Computed properties of Pb4SnSe4Te (R-3m)

The starting structure is that of Pb4SnSe5 (R-3m), with 1/5 of the Se replaced by Te in one ordered arrangement.

Structure relaxed by r2SCAN in the program VASP. Also run on that structure: the hybrid HSE06 (VASP). Relaxed separately: PBEsol (VASP) and the machine-learned potential PET-MAD-S 1.6.

Computing times, on virtual CPUs of a shared Intel Xeon server
Method | k-points | One run
r2SCAN (VASP) | 6×6×6 | 5.5 min on 2 CPUs
PBEsol (VASP) | 6×6×6 | 3.9 min on 1 CPU
HSE06 (VASP) | 4×4×4 | 25 min on 16 CPUs
PET-MAD-S 1.6 | n/a | under 1 s on 1 CPU
One run is the wall time to compute the 10-atom cell from scratch, at fixed geometry with those k-points, plus any analysis of its bands, orbitals and charges, which differs between methods.

Spin-orbit coupling is left out of the properties listed below, though the crystal holds Pb and Te.

The crystal is trigonal (R-3m). Its primitive cell in fractional coordinates:
a, b, c = 4.398, 4.398, 18.128 Å; α, β, γ = 96.97°, 90°, 60°
Se 0.6977 0.6045 0.9068
Se 0.0969 0.8062 0.7092
Se 0.3023 0.3955 0.0932
Se 0.9031 0.1938 0.2908
Sn 0 0 0
Te 0.5 0 0.5
Pb 0.6026 0.7948 0.1921
Pb 0.2037 0.5926 0.3889
Pb 0.7963 0.4074 0.6111
Pb 0.3974 0.2052 0.8079

Sn has 6 Se at 3.04 Å.

Property | r2SCAN | HSE06 | PBEsol | PET-MAD-S 1.6
Band gap (eV) | 0.48 | 0.62 | 0.07 | n/a
Formation energy (eV/atom) | −0.584 | n/a | −0.482 | −0.593
Volume per atom (Å³) | 30.06 | n/a | 28.93 | 30.27
Bulk modulus (GPa) | n/a | n/a | 52 | 45
Shear modulus (GPa) | n/a | n/a | 29 | 22
Debye temperature from elasticity (K) | n/a | n/a | 206 | 182

In r2SCAN the valence edge is mainly Se p and Pb s.

The polar vibrations of monochalcogenides of Ge, Sn or Pb are sensitive to the pseudopotential, the basis and, with a narrow gap or none, the k-mesh. Under one functional, two programs can differ on them by tens of cm⁻¹, and even on whether the cell is stable, so a difference between methods needn't come from the functional. At 0 K, PBEsol finds no imaginary vibration at the zone centre, though PET-MAD-S 1.6 finds a vibration that is very soft or unstable.